Relaxed structures: SnSi4C5

One point defect at a time was put into SnSi4C5: Si-on-C antisite (site 4 of 5); C-on-Si antisite (site 2 of 4); Sn vacancy. The perfect cell has 40 atoms. Its lattice was held, and the atoms relaxed.

A neutral Si-on-C antisite (site 4 of 5) in SnSi4C5 (P3m1), 40-atom cell, relaxed in PBEsol (VASP):
{"group": "P3m1", "cell": {"a": 6.349, "c": 13.067}, "sites": [["C", "1a", 0, 0, 0.9422], ["C", "1b", "1/3", "2/3", 0.3682], ["C", "1c", "2/3", "1/3", 0.126], ["C", "1c", "2/3", "1/3", 0.7522], ["C", "3d", 0.1673, 0.3346, 0.1294], ["C", "3d", 0.1699, 0.3398, 0.755], ["C", "3d", 0.3399, 0.17, 0.3618], ["C", "3d", 0.5003, 0.0006, 0.9441], ["C", "3d", 0.5006, 0.0012, 0.5578], ["Si", "1a", 0, 0, 0.3911], ["Si", "1a", 0, 0, 0.5552], ["Si", "1a", 0, 0, 0.7967], ["Si", "1c", "2/3", "1/3", 0.6071], ["Si", "1c", "2/3", "1/3", 0.9879], ["Si", "3d", 0, 0.5, 0.4119], ["Si", "3d", 0.0001, 0.5, 0.8011], ["Si", "3d", 0.1667, 0.3334, 0.9889], ["Si", "3d", 0.1829, 0.3657, 0.6112], ["Sn", "1b", "1/3", "2/3", 0.2006], ["Sn", "3d", 0.3371, 0.1685, 0.1963]]}

A neutral C-on-Si antisite (site 2 of 4) in SnSi4C5 (P3m1), 40-atom cell, relaxed in PBEsol (VASP):
{"group": "P3m1", "cell": {"a": 6.349, "c": 13.067}, "sites": [["C", "1a", 0, 0, 0.557], ["C", "1a", 0, 0, 0.7996], ["C", "1a", 0, 0, 0.9246], ["C", "1b", "1/3", "2/3", 0.3659], ["C", "1c", "2/3", "1/3", 0.1307], ["C", "1c", "2/3", "1/3", 0.7502], ["C", "3d", 0.002, 0.501, 0.5602], ["C", "3d", 0.1514, 0.3027, 0.7546], ["C", "3d", 0.1641, 0.3282, 0.1261], ["C", "3d", 0.3335, 0.1667, 0.3688], ["C", "3d", 0.5007, 0.0015, 0.9424], ["Si", "1a", 0, 0, 0.4132], ["Si", "1c", "2/3", "1/3", 0.6056], ["Si", "1c", "2/3", "1/3", 0.9898], ["Si", "3d", 0.0015, 0.5008, 0.4139], ["Si", "3d", 0.1635, 0.327, 0.608], ["Si", "3d", 0.165, 0.3299, 0.9839], ["Si", "3d", 0.5029, 0.0059, 0.7983], ["Sn", "1b", "1/3", "2/3", 0.1943], ["Sn", "3d", 0.3326, 0.1663, 0.2002]]}

A neutral Sn vacancy in SnSi4C5 (P3m1), 40-atom cell, spin-polarized, relaxed in PBEsol (VASP):
{"group": "P3m1", "cell": {"a": 6.349, "c": 13.067}, "sites": [["C", "1a", 0, 0, 0.3806], ["C", "1b", "1/3", "2/3", 0.1289], ["C", "1b", "1/3", "2/3", 0.7496], ["C", "1c", "2/3", "1/3", 0.5568], ["C", "1c", "2/3", "1/3", 0.943], ["C", "3d", 0.0002, 0.5001, 0.3675], ["C", "3d", 0.1668, 0.3336, 0.9408], ["C", "3d", 0.1671, 0.3343, 0.5578], ["C", "3d", 0.3143, 0.1572, 0.1306], ["C", "3d", 0.3336, 0.1668, 0.7494], ["Si", "1b", "1/3", "2/3", 0.6045], ["Si", "1b", "1/3", "2/3", 0.9876], ["Si", "1c", "2/3", "1/3", 0.4119], ["Si", "1c", "2/3", "1/3", 0.7966], ["Si", "3d", 0.1667, 0.3333, 0.7959], ["Si", "3d", 0.1669, 0.3337, 0.4117], ["Si", "3d", 0.3288, 0.1644, 0.9885], ["Si", "3d", 0.3335, 0.1668, 0.604], ["Sn", "3d", 0.0011, 0.5006, 0.2006]]}
